Crystal record: PtMo3Te8 (Pmm2)

This crystal was built from WMo3Te8 (Pmm2; itself made from MoTe2 by substitution) by replacing W by Pt.

rVV10: plane-wave DFT (our DFT code), gave the structure
SCAN: meta-GGA DFT (VASP), at the rVV10 geometry

Computing times, on virtual CPUs of a shared Intel Xeon (Granite Rapids) server
Method | k-points | One run
rVV10 (our DFT code) | 9×2×5 | 3.2 min on 2 CPUs
SCAN (VASP) | 9×2×5 | not given
HSEsol (VASP) | 5×1×3 | not given
One run is the wall time to compute the 12-atom cell from scratch, at fixed geometry with those k-points, plus any analysis of its bands, orbitals and charges, which differs between methods.

A machine-learned potential finds that this structure, once disturbed, distorts and gains at least 6 meV per atom. The density of states is a broadened average over interpolated bands, and can be 20% or more from the value at the Fermi level itself. The geometry comes from the rVV10 functional, which tends to make lattice constants too large, by up to about 3%.

data_PtMo3Te8
_symmetry_space_group_name_H-M 'Pmm2'
_symmetry_Int_Tables_number 25
_cell_length_a 3.611
_cell_length_b 14.128
_cell_length_c 6.324
_cell_angle_alpha 90
_cell_angle_beta 90
_cell_angle_gamma 90
loop_
_atom_site_label
_atom_site_fract_x
_atom_site_fract_y
_atom_site_fract_z
Mo1 0 0 0.6644
Mo2 0.5 0.5 0.7863
Mo3 0.5 0 0.1671
Te1 0 0.3599 0.6827
Te2 0.5 0.1278 0.8342
Te3 0.5 0.3846 0.1494
Te4 0 0.1289 0.3326
Pt1 0 0.5 0.3844

Property | Method and value
Formation energy (eV/atom) | rVV10 gives −0.096
Volume per atom (Å³) | rVV10 gives 26.89
Density of states within 0.4 eV of E_F (states/eV per atom) | rVV10 gives 0.40, SCAN gives 0.36
Highest phonon at Γ (cm⁻¹) | rVV10 gives 264

It has no band gap in rVV10, and the states at the Fermi level are mainly Te p and Mo d.

At 0 K, rVV10 finds no imaginary vibration at the zone centre.